Relaxed structures: CaF2

The crystal structure of CaF2 was changed from Pnma to fluorite, P4/mmm, rutile or Pmc21. The composition was held, and the atoms and the lattice relaxed within each structure's symmetry.

CaF2 (P4/mmm), unstable to distortion according to a learned potential, relaxed in PBE (GPAW):
{"group": "P4/mmm", "cell": {"a": 3.748, "c": 3.022}, "sites": [["Ca", "1b", 0, 0, 0.5], ["F", "2f", 0, 0.5, 0]]}

CaF2 (Pmc21), relaxed in PBE (GPAW):
{"group": "Pmc2_1", "cell": {"a": 3.538, "b": 4.164, "c": 5.979}, "sites": [["Ca", "2a", 0, 0.1441, 0.702], ["F", "2a", 0, 0.368, 0.3515], ["F", "2b", 0.5, 0.0877, 0.9794]]}
